Relaxed structures: ZnSiO3

In ZnSiO3, a fraction x of the Zn atoms was replaced by Mg. Every composition used one cell of 10 atoms with 2 of these sites, and the atoms and the lattice relaxed.

ZnSiO3 (R32), relaxed in revPBE+D3 (SIESTA):
{"group": "R32", "cell": {"a": 4.973, "c": 12.78}, "sites": [["O", "9d", 0, 0.6406, 0], ["O", "9e", 0, 0.2684, 0.5], ["Si", "6c", 0, 0, 0.398], ["Zn", "6c", 0, 0, 0.1154]]}

MgZnSi2O6 (R3), relaxed in PBE (VASP):
{"group": "R3", "cell": {"a": 4.935, "c": 12.898}, "sites": [["Mg", "3a", 0, 0, 0.0987], ["O", "9b", 0.0262, 0.6891, 0.3385], ["O", "9b", 0.0714, 0.3882, 0.1699], ["Si", "3a", 0, 0, 0.4024], ["Si", "3a", 0, 0, 0.6027], ["Zn", "3a", 0, 0, 0.871]]}

MgZnSi2O6 (R3), relaxed in revPBE+D3 (SIESTA):
{"group": "R3", "cell": {"a": 4.939, "c": 12.827}, "sites": [["Mg", "3a", 0, 0, 0.1001], ["O", "9b", 0.0239, 0.687, 0.3379], ["O", "9b", 0.0703, 0.3871, 0.1699], ["Si", "3a", 0, 0, 0.4011], ["Si", "3a", 0, 0, 0.6024], ["Zn", "3a", 0, 0, 0.8729]]}

MgSiO3 (R32), relaxed in revPBE+D3 (SIESTA):
{"group": "R32", "cell": {"a": 4.906, "c": 12.858}, "sites": [["Mg", "6c", 0, 0, 0.1073], ["O", "9d", 0, 0.6525, 0], ["O", "9e", 0, 0.2742, 0.5], ["Si", "6c", 0, 0, 0.4012]]}
